Relaxed structures: TiCoCu

In TiCoCu, every Co atom was replaced by Ni or Ir. Each began in the structure of TiCoCu, and the atoms and the lattice relaxed within its symmetry.

TiCoCu (Cmcm), relaxed in BEEF-vdW (VASP):
{"group": "Cmcm", "cell": {"a": 3.051, "b": 12.71, "c": 3.979}, "sites": [["Co", "4c", 0, 0.4281, 0.75], ["Cu", "4c", 0, 0.2393, 0.25], ["Ti", "4c", 0, 0.088, 0.75]]}

TiCoCu (Cmcm), relaxed in HSE06 (our DFT code):
{"group": "Cmcm", "cell": {"a": 2.91, "b": 12.744, "c": 4.025}, "sites": [["Co", "4c", 0, 0.4317, 0.75], ["Cu", "4c", 0, 0.2367, 0.25], ["Ti", "4c", 0, 0.0886, 0.75]]}

TiNiCu (Cmcm), relaxed in BEEF-vdW (VASP):
{"group": "Cmcm", "cell": {"a": 2.799, "b": 13.378, "c": 4.235}, "sites": [["Cu", "4c", 0, 0.2249, 0.25], ["Ni", "4c", 0, 0.4402, 0.75], ["Ti", "4c", 0, 0.0966, 0.75]]}

TiIrCu (Cmcm), relaxed in PBEsol (our DFT code):
{"group": "Cmcm", "cell": {"a": 2.973, "b": 13.124, "c": 4.225}, "sites": [["Cu", "4c", 0, 0.2405, 0.25], ["Ir", "4c", 0, 0.4264, 0.75], ["Ti", "4c", 0, 0.0949, 0.75]]}

TiIrCu (Cmcm), relaxed in BEEF-vdW (VASP):
{"group": "Cmcm", "cell": {"a": 3.006, "b": 13.41, "c": 4.297}, "sites": [["Cu", "4c", 0, 0.2402, 0.25], ["Ir", "4c", 0, 0.4273, 0.75], ["Ti", "4c", 0, 0.0937, 0.75]]}

TiIrCu (Cmcm), relaxed in r2SCAN (our DFT code):
{"group": "Cmcm", "cell": {"a": 2.996, "b": 13.167, "c": 4.244}, "sites": [["Cu", "4c", 0, 0.2413, 0.25], ["Ir", "4c", 0, 0.4259, 0.75], ["Ti", "4c", 0, 0.0944, 0.75]]}

TiIrCu (Cmcm), held on the lattice of TiCoCu, relaxed in PBEsol (our DFT code):
{"group": "Cmcm", "cell": {"a": 3.027, "b": 12.442, "c": 3.879}, "sites": [["Cu", "4c", 0, 0.2472, 0.25], ["Ir", "4c", 0, 0.4205, 0.75], ["Ti", "4c", 0, 0.0954, 0.75]]}

TiIrCu (Cmcm), held on the lattice of TiCoCu, relaxed in BEEF-vdW (VASP):
{"group": "Cmcm", "cell": {"a": 3.05, "b": 12.71, "c": 3.979}, "sites": [["Cu", "4c", 0, 0.2465, 0.25], ["Ir", "4c", 0, 0.4217, 0.75], ["Ti", "4c", 0, 0.0948, 0.75]]}

TiIrCu (Cmcm), held on the lattice of TiCoCu, relaxed in r2SCAN (our DFT code):
{"group": "Cmcm", "cell": {"a": 3.01, "b": 12.544, "c": 3.928}, "sites": [["Cu", "4c", 0, 0.2467, 0.25], ["Ir", "4c", 0, 0.421, 0.75], ["Ti", "4c", 0, 0.0957, 0.75]]}
